Relaxed structures: NbMo2Si6

In NbMo2Si6, every Mo atom was replaced by V or W. Each began in the structure of NbMo2Si6, and the atoms and the lattice relaxed within its symmetry.

NbMo2Si6 (C222), relaxed in LDA (VASP):
{"group": "C222", "cell": {"a": 4.653, "b": 8.007, "c": 6.5}, "sites": [["Mo", "4k", 0.25, 0.25, 0.6649], ["Nb", "2a", 0, 0, 0], ["Si", "4g", 0, 0.3372, 0], ["Si", "8l", 0.2429, 0.418, 0.3347]]}

NbMo2Si6 (C222), relaxed in r2SCAN+rVV10 (VASP):
{"group": "C222", "cell": {"a": 4.677, "b": 8.045, "c": 6.531}, "sites": [["Mo", "4k", 0.25, 0.25, 0.6649], ["Nb", "2a", 0, 0, 0], ["Si", "4g", 0, 0.3378, 0], ["Si", "8l", 0.2419, 0.4182, 0.3347]]}

NbMo2Si6 (C222), relaxed in MS-B86bl (VASP):
{"group": "C222", "cell": {"a": 4.685, "b": 8.06, "c": 6.543}, "sites": [["Mo", "4k", 0.25, 0.25, 0.6649], ["Nb", "2a", 0, 0, 0], ["Si", "4g", 0, 0.3377, 0], ["Si", "8l", 0.2422, 0.4182, 0.3347]]}

NbMo2Si6 (C222), relaxed in HSE06 (our DFT code):
{"group": "C222", "cell": {"a": 4.67, "b": 8.032, "c": 6.51}, "sites": [["Mo", "4k", 0.25, 0.25, 0.665], ["Nb", "2a", 0, 0, 0], ["Si", "4g", 0, 0.3377, 0], ["Si", "8l", 0.2423, 0.4178, 0.3349]]}

NbMo2Si6 (C222), relaxed in HSE12s (our DFT code):
{"group": "C222", "cell": {"a": 4.66, "b": 8.016, "c": 6.497}, "sites": [["Mo", "4k", 0.25, 0.25, 0.665], ["Nb", "2a", 0, 0, 0], ["Si", "4g", 0, 0.3377, 0], ["Si", "8l", 0.2423, 0.4177, 0.335]]}

NbV2Si6 (C222), relaxed in HSE06 (our DFT code):
{"group": "C222", "cell": {"a": 4.644, "b": 7.97, "c": 6.379}, "sites": [["Nb", "2a", 0, 0, 0], ["Si", "4g", 0, 0.3383, 0], ["Si", "8l", 0.238, 0.416, 0.3398], ["V", "4k", 0.25, 0.25, 0.6678]]}

NbW2Si6 (C222), relaxed in r2SCAN (our DFT code):
{"group": "C222", "cell": {"a": 4.681, "b": 8.05, "c": 6.542}, "sites": [["Nb", "2a", 0, 0, 0], ["Si", "4g", 0, 0.3383, 0], ["Si", "8l", 0.2423, 0.4186, 0.3343], ["W", "4k", 0.25, 0.25, 0.6646]]}

NbW2Si6 (C222), relaxed in LDA (VASP):
{"group": "C222", "cell": {"a": 4.656, "b": 8.012, "c": 6.51}, "sites": [["Nb", "2a", 0, 0, 0], ["Si", "4g", 0, 0.3379, 0], ["Si", "8l", 0.2433, 0.4186, 0.334], ["W", "4k", 0.25, 0.25, 0.6648]]}

NbW2Si6 (C222), relaxed in r2SCAN+rVV10 (VASP):
{"group": "C222", "cell": {"a": 4.676, "b": 8.04, "c": 6.536}, "sites": [["Nb", "2a", 0, 0, 0], ["Si", "4g", 0, 0.3383, 0], ["Si", "8l", 0.2424, 0.4187, 0.3342], ["W", "4k", 0.25, 0.25, 0.6647]]}

NbW2Si6 (C222), relaxed in MS-B86bl (VASP):
{"group": "C222", "cell": {"a": 4.683, "b": 8.053, "c": 6.548}, "sites": [["Nb", "2a", 0, 0, 0], ["Si", "4g", 0, 0.3384, 0], ["Si", "8l", 0.2427, 0.4186, 0.3342], ["W", "4k", 0.25, 0.25, 0.6647]]}

NbW2Si6 (C222), relaxed in HSE06 (our DFT code):
{"group": "C222", "cell": {"a": 4.675, "b": 8.041, "c": 6.522}, "sites": [["Nb", "2a", 0, 0, 0], ["Si", "4g", 0, 0.3383, 0], ["Si", "8l", 0.2428, 0.4186, 0.3341], ["W", "4k", 0.25, 0.25, 0.6647]]}

NbW2Si6 (C222), relaxed in HSE12s (our DFT code):
{"group": "C222", "cell": {"a": 4.667, "b": 8.027, "c": 6.51}, "sites": [["Nb", "2a", 0, 0, 0], ["Si", "4g", 0, 0.3383, 0], ["Si", "8l", 0.2427, 0.4186, 0.3341], ["W", "4k", 0.25, 0.25, 0.6647]]}
